Relaxed structures: Mg4Au5Cu

The amount of Mn in Mg4Au5Cu was varied, by putting it in place of one Mg atom (14-fold site) in cells of 20 and 10 atoms. In each cell the atoms and the lattice relaxed.

Mg4Au5Cu (P4/mmm), relaxed in PBEsol (doubtful: the k-mesh, or the interpolation on it, may be too coarse):
{"group": "P4/mmm", "cell": {"a": 3.233, "c": 15.884}, "sites": [["Au", "1d", 0.5, 0.5, 0.5], ["Au", "2h", 0.5, 0.5, 0.0895], ["Au", "2h", 0.5, 0.5, 0.2925], ["Cu", "1a", 0, 0, 0], ["Mg", "2g", 0, 0, 0.1881], ["Mg", "2g", 0, 0, 0.3961]]}

Mg4Au5Cu (P4/mmm), relaxed in HSE06 (doubtful: the k-mesh, or the interpolation on it, may be too coarse):
{"group": "P4/mmm", "cell": {"a": 3.266, "c": 15.999}, "sites": [["Au", "1d", 0.5, 0.5, 0.5], ["Au", "2h", 0.5, 0.5, 0.0908], ["Au", "2h", 0.5, 0.5, 0.2933], ["Cu", "1a", 0, 0, 0], ["Mg", "2g", 0, 0, 0.189], ["Mg", "2g", 0, 0, 0.3965]]}

Mn substituting for Mg (14-fold site) in Mg4Au5Cu (P4/mmm), 12.5% Mn, spin-polarized, relaxed in r2SCAN (doubtful: the k-mesh, or the interpolation on it, may be too coarse):
20
Lattice="-3.27 3.27 0 -3.27 -3.27 0 3.27 0 15.6648" pbc="T T T"
Cu -3.27 0 0.011
Cu 0 0 0.045
Au -1.635 -1.635 1.442
Au -1.635 1.635 1.442
Mn 0 0 2.948
Mg -3.27 0 2.956
Au -1.635 -1.635 4.547
Au -1.635 1.635 4.547
Mg -3.27 0 6.189
Mg 0 0 6.164
Au -1.635 -1.635 7.817
Au -1.635 1.635 7.817
Mg 0 0 9.448
Mg -3.27 0 9.453
Au -1.635 -1.635 11.089
Au -1.635 1.635 11.089
Mg -3.27 0 12.722
Mg 0 0 12.719
Au -1.635 -1.635 14.269
Au -1.635 1.635 14.269

Mn substituting for Mg (14-fold site) in Mg4Au5Cu (P4/mmm), 12.5% Mn, spin-polarized, relaxed in PBEsol (doubtful: the k-mesh, or the interpolation on it, may be too coarse):
20
Lattice="-3.2451 3.2451 0 -3.2451 -3.2451 0 3.2451 0 15.6028" pbc="T T T"
Cu -3.245 0 0.025
Cu 0 0 0.077
Au -1.623 -1.623 1.453
Au -1.623 1.623 1.453
Mg -3.245 0 2.937
Mn 0 0 2.928
Au -1.623 -1.623 4.492
Au -1.623 1.623 4.492
Mg -3.245 0 6.145
Mg 0 0 6.106
Au -1.623 -1.623 7.773
Au -1.623 1.623 7.773
Mg -3.245 0 9.413
Mg 0 0 9.406
Au -1.623 -1.623 11.05
Au -1.623 1.623 11.05
Mg -3.245 0 12.688
Mg 0 0 12.684
Au -1.623 -1.623 14.24
Au -1.623 1.623 14.24

Mn substituting for Mg (14-fold site) in Mg4Au5Cu (P4/mmm), 25% Mn, spin-polarized, relaxed in r2SCAN (doubtful: the k-mesh, or the interpolation on it, may be too coarse):
10
Lattice="3.2156 0 0 0 3.2156 0 0 0 16.1134" pbc="T T T"
Cu 0 0 0.058
Au 1.608 1.608 1.502
Mn 0 0 3.033
Au 1.608 1.608 4.64
Mg 0 0 6.33
Au 1.608 1.608 8.032
Mg 0 0 9.714
Au 1.608 1.608 11.395
Mg 0 0 13.094
Au 1.608 1.608 14.711

Mn substituting for Mg (14-fold site) in Mg4Au5Cu (P4/mmm), 25% Mn, spin-polarized, relaxed in PBEsol (doubtful: the k-mesh, or the interpolation on it, may be too coarse):
10
Lattice="3.1949 0 0 0 3.1949 0 0 0 15.9778" pbc="T T T"
Cu 0 0 0.097
Au 1.597 1.597 1.521
Mn 0 0 3.001
Au 1.597 1.597 4.542
Mg 0 0 6.236
Au 1.597 1.597 7.941
Mg 0 0 9.624
Au 1.597 1.597 11.308
Mg 0 0 13.003
Au 1.597 1.597 14.627

Mn substituting for Mg (14-fold site) in Mg4Au5Cu (P4/mmm), 25% Mn, spin-polarized, relaxed in HSE06 (doubtful: the k-mesh, or the interpolation on it, may be too coarse):
10
Lattice="3.2491 0 0 0 3.2491 0 0 0 16.0727" pbc="T T T"
Cu 0 0 0.03
Au 1.625 1.625 1.482
Mn 0 0 3.036
Au 1.625 1.625 4.67
Mg 0 0 6.34
Au 1.625 1.625 8.022
Mg 0 0 9.692
Au 1.625 1.625 11.362
Mg 0 0 13.051
Au 1.625 1.625 14.641
